Computed properties of Ti5Mg2 (C2/m)

Ti5Mg2 was derived from Ti5In2 (C2/m) by replacing In by Mg.

The geometry is from r2SCAN (VASP, 450 eV cutoff) under symmetry constraints. Values from PBEsol (Quantum ESPRESSO) and the machine-learned potential PET-OMat-S follow a separate relaxation.

Computing times, on virtual CPUs of a shared AMD EPYC server
Method | k-points | One run
r2SCAN (VASP) | 10×10×6 | not given
PBEsol (Quantum ESPRESSO) | 10×10×6 | 3.9 min on 16 CPUs
PET-OMat-S | n/a | under 1 s on 1 CPU
One run is the wall time to compute the 7-atom cell from scratch, at fixed geometry with those k-points, plus any analysis of its bands, orbitals and charges, which differs between methods.

The density of states is a broadened average over interpolated bands, and can be 20% or more from the value at the Fermi level itself.

Method | Formation energy (eV/atom) | Volume per atom (Å³) | Bulk modulus (GPa) | Density of states at E_F (states/eV per atom)
r2SCAN | 0.171 | 18.13 | n/a | 1.23
PBEsol | 0.170 | 17.57 | n/a | 1.29
PET-OMat-S | 0.153 | 18.20 | 75 | n/a

It has no band gap in r2SCAN, and the states at the Fermi level are mainly Ti d.

At 0 K, PET-OMat-S finds no imaginary vibration in a supercell of 56 atoms. In r2SCAN it is unstable against its elements.

data_Ti5Mg2
_symmetry_space_group_name_H-M 'C2/m'
_symmetry_Int_Tables_number 12
_cell_length_a 9.583
_cell_length_b 4.092
_cell_length_c 6.543
_cell_angle_alpha 90
_cell_angle_beta 98.41
_cell_angle_gamma 90
loop_
_atom_site_label
_atom_site_fract_x
_atom_site_fract_y
_atom_site_fract_z
Ti1 0 0 0
Ti2 0.1536 0 0.4223
Ti3 0.72 0 0.1426
Mg1 0.4327 0 0.2873